Crystal record: Ti7FeCo5 (Cm)

This crystal was modelled from Ti7Co6 (R-3m) by replacing 16.7% of the Co by Fe in an ordered pattern.

We optimised the atoms and lattice with plane-wave PBEsol, keeping the symmetry. For comparison we relaxed it with the machine-learned potential SevenNet-0.

Computing times, on virtual CPUs of a shared AMD EPYC server
Method | k-points | One run
PBEsol | 8×8×8 | 2.6 min on 8 CPUs
r2SCAN | 8×8×8 | 2.9 min on 6 CPUs
SevenNet-0 | n/a | under 1 s on 1 CPU
One run is the wall time to compute the 13-atom cell from scratch, at fixed geometry with those k-points, plus any analysis of its bands, orbitals and charges, which differs between methods.

The density of states is a broadened average over interpolated bands, and can be 20% or more from the value at the Fermi level itself. The spins were started parallel, and another order may lie lower.

The crystal is monoclinic (Cm). Its primitive cell in POSCAR format:
Ti7FeCo5
1.0
2.436 4.2193 0
-2.4337 4.218 -0.0086
0.0137 -2.8208 8.1841
Ti Fe Co
7 1 5
Direct
0.9997 0.0015 0.0008
0.1669 0.1673 0.5011
0.834 0.8284 0.4964
0.3446 0.3441 0.0333
0.6569 0.6536 0.9674
0.4488 0.4475 0.3451
0.5524 0.5525 0.6573
0.9074 0.4195 0.2343
0.0913 0.5837 0.7664
0.908 0.9092 0.233
0.0909 0.0917 0.7659
0.4158 0.9092 0.233
0.5834 0.0917 0.7659

Property | PBEsol | SevenNet-0
Formation energy (eV/atom) | −0.359 | −0.391
Spin moment per atom (μB) | 0.02 | n/a
Volume per atom (Å³) | 12.93 | 13.50
Bulk modulus (GPa) | n/a | 153
Density of states within 0.4 eV of E_F (states/eV per atom) | 1.16 | n/a

It has no band gap in PBEsol, and the states at the Fermi level are mainly Ti d and Co d. The hybrid HSE06 in a DFT program has no result, as its electronic state failed the program's own checks. The hybrid HISS in a DFT program has no result, as its electronic state failed the program's own checks.

At 0 K, SevenNet-0 finds no imaginary vibration in a supercell of 52 atoms. Its PBEsol energy of mixing from Ti7Co6 and Ti7Fe6 in the R-3m structure is +6 meV/atom.